Relaxed structures: LuZnFeO4

In LuZnFeO4, every Lu atom was replaced by Y, La or Er. Each began in the structure of LuZnFeO4, and the atoms and the lattice relaxed within its symmetry.

LuZnFeO4 (R3m), spin-polarized, relaxed in PBEsol (VASP):
{"group": "R3m", "cell": {"a": 3.365, "c": 25.032}, "sites": [["Fe", "3a", 0, 0, 0.7873], ["Lu", "3a", 0, 0, 0.0045], ["O", "3a", 0, 0, 0.1204], ["O", "3a", 0, 0, 0.2952], ["O", "3a", 0, 0, 0.7125], ["O", "3a", 0, 0, 0.8634], ["Zn", "3a", 0, 0, 0.2167]]}

LaZnFeO4 (R3m), held on the lattice of LuZnFeO4, spin-polarized, relaxed in PBEsol (VASP):
{"group": "R3m", "cell": {"a": 3.365, "c": 25.031}, "sites": [["Fe", "3a", 0, 0, 0.7903], ["La", "3a", 0, 0, 0.0025], ["O", "3a", 0, 0, 0.1235], ["O", "3a", 0, 0, 0.2884], ["O", "3a", 0, 0, 0.7183], ["O", "3a", 0, 0, 0.8647], ["Zn", "3a", 0, 0, 0.2123]]}
